Relaxed structures: MgZn2S3

The Mg and Zn atoms of MgZn2S3 were arranged in different patterns on the sites that they share. All patterns used one cell of 12 atoms with 6 of these sites, and the atoms and the lattice relaxed.

MgZn2S3 (Cc), relaxed in r2SCAN (VASP):
{"group": "Cc", "cell": {"a": 6.704, "b": 11.634, "c": 6.695, "beta": 109.34}, "sites": [["Mg", "4a", 0.4278, 0.4142, 0.4957], ["S", "4a", 0.0422, 0.4174, 0.366], ["S", "4a", 0.0562, 0.2566, 0.8667], ["S", "4a", 0.0576, 0.0885, 0.3792], ["Zn", "4a", 0.4259, 0.0827, 0.4948], ["Zn", "4a", 0.4271, 0.2476, 0.995]]}

MgZn2S3 (Cm), Cm order, relaxed in r2SCAN (VASP):
{"group": "Cm", "cell": {"a": 6.704, "b": 11.619, "c": 6.708, "beta": 109.44}, "sites": [["Mg", "4b", 0.1774, 0.1672, 0.9954], ["S", "2a", 0.3024, 0.5, 0.3678], ["S", "2a", 0.3087, 0, 0.8653], ["S", "4b", 0.296, 0.3385, 0.8643], ["S", "4b", 0.3043, 0.1675, 0.3803], ["Zn", "2a", 0.1766, 0.5, 0.9945], ["Zn", "2a", 0.1778, 0, 0.496], ["Zn", "4b", 0.1764, 0.3355, 0.4955]]}
